Relaxed structures: Na2PdSe2

In Na2PdSe2, every Na atom was replaced by Li, K or Ag. Each began in the structure of Na2PdSe2, and the atoms and the lattice relaxed within its symmetry.

Na2PdSe2 (Cmc21), relaxed in PBEsol (our DFT code):
{"group": "Cmc2_1", "cell": {"a": 3.694, "b": 10.684, "c": 11.242}, "sites": [["Na", "4a", 0, 0.0653, 0.0016], ["Na", "4a", 0, 0.3281, 0.7777], ["Pd", "4a", 0, 0.3636, 0.1207], ["Se", "4a", 0, 0.0518, 0.7413], ["Se", "4a", 0, 0.2196, 0.4988]]}

Na2PdSe2 (Cmc21), relaxed in OFR2 (VASP):
{"group": "Cmc2_1", "cell": {"a": 3.688, "b": 10.61, "c": 11.193}, "sites": [["Na", "4a", 0, 0.0658, 0.0003], ["Na", "4a", 0, 0.3245, 0.7796], ["Pd", "4a", 0, 0.3651, 0.1205], ["Se", "4a", 0, 0.0471, 0.7417], ["Se", "4a", 0, 0.2212, 0.498]]}

K2PdSe2 (Cmc21), relaxed in OFR2 (VASP):
{"group": "Cmc2_1", "cell": {"a": 3.76, "b": 11.834, "c": 12.167}, "sites": [["K", "4a", 0, 0.0718, 0.994], ["K", "4a", 0, 0.3252, 0.7808], ["Pd", "4a", 0, 0.3704, 0.1219], ["Se", "4a", 0, 0.0508, 0.7313], ["Se", "4a", 0, 0.2074, 0.5121]]}

Ag2PdSe2 (Cmc21), unstable to distortion according to a learned potential, relaxed in r2SCAN (VASP):
{"group": "Cmc2_1", "cell": {"a": 3.621, "b": 9.509, "c": 11.976}, "sites": [["Ag", "4a", 0, 0.0916, 0.0171], ["Ag", "4a", 0, 0.3662, 0.727], ["Pd", "4a", 0, 0.3604, 0.132], ["Se", "4a", 0, 0.0909, 0.7722], ["Se", "4a", 0, 0.1835, 0.4918]]}

Ag2PdSe2 (Cmc21), unstable to distortion according to a learned potential, relaxed in OFR2 (VASP):
{"group": "Cmc2_1", "cell": {"a": 3.598, "b": 9.423, "c": 11.662}, "sites": [["Ag", "4a", 0, 0.0896, 0.02], ["Ag", "4a", 0, 0.3648, 0.7282], ["Pd", "4a", 0, 0.3613, 0.1305], ["Se", "4a", 0, 0.0886, 0.7744], ["Se", "4a", 0, 0.1864, 0.4871]]}

Ag2PdSe2 (Cmc21), held on the lattice of Na2PdSe2, relaxed in PBEsol (our DFT code):
{"group": "Cmc2_1", "cell": {"a": 3.694, "b": 10.684, "c": 11.242}, "sites": [["Ag", "4a", 0, 0.0523, 0.01], ["Ag", "4a", 0, 0.37, 0.6892], ["Pd", "4a", 0, 0.3629, 0.1489], ["Se", "4a", 0, 0.0476, 0.7753], ["Se", "4a", 0, 0.2096, 0.5167]]}

Ag2PdSe2 (Cmc21), held on the lattice of Na2PdSe2, relaxed in r2SCAN (VASP):
{"group": "Cmc2_1", "cell": {"a": 3.711, "b": 10.684, "c": 11.302}, "sites": [["Ag", "4a", 0, 0.0584, 0.0107], ["Ag", "4a", 0, 0.3655, 0.6953], ["Pd", "4a", 0, 0.3641, 0.1461], ["Se", "4a", 0, 0.0497, 0.7743], ["Se", "4a", 0, 0.2099, 0.5136]]}

Ag2PdSe2 (Cmc21), held on the lattice of Na2PdSe2, relaxed in OFR2 (VASP):
{"group": "Cmc2_1", "cell": {"a": 3.687, "b": 10.609, "c": 11.199}, "sites": [["Ag", "4a", 0, 0.0567, 0.0116], ["Ag", "4a", 0, 0.3666, 0.694], ["Pd", "4a", 0, 0.3631, 0.1465], ["Se", "4a", 0, 0.0492, 0.7755], ["Se", "4a", 0, 0.2103, 0.5124]]}
